Relaxed structures: GaN

One point defect at a time was put into GaN: N-on-Ga antisite; N interstitial. The perfect cell has 36 atoms. Its lattice was held, and the atoms relaxed.

A neutral N-on-Ga antisite in GaN (P63mc), 36-atom cell, relaxed in PBEsol (VASP):
{"group": "R3m", "cell": {"a": 9.544, "c": 15.551}, "sites": [["Ga", "3a", 0, 0, 0.6086], ["Ga", "3a", 0, 0, 0.9443], ["Ga", "9b", 0.0926, 0.5463, 0.1126], ["Ga", "9b", 0.1094, 0.2187, 0.1142], ["Ga", "9b", 0.111, 0.2221, 0.7768], ["Ga", "18c", 0.0028, 0.3355, 0.9431], ["N", "3a", 0, 0, 0.0692], ["N", "3a", 0, 0, 0.3083], ["N", "3a", 0, 0, 0.388], ["N", "3a", 0, 0, 0.7343], ["N", "9b", 0.0959, 0.548, 0.9019], ["N", "9b", 0.1105, 0.221, 0.902], ["N", "9b", 0.1108, 0.5554, 0.2349], ["N", "18c", 0.0018, 0.3351, 0.7352]]}
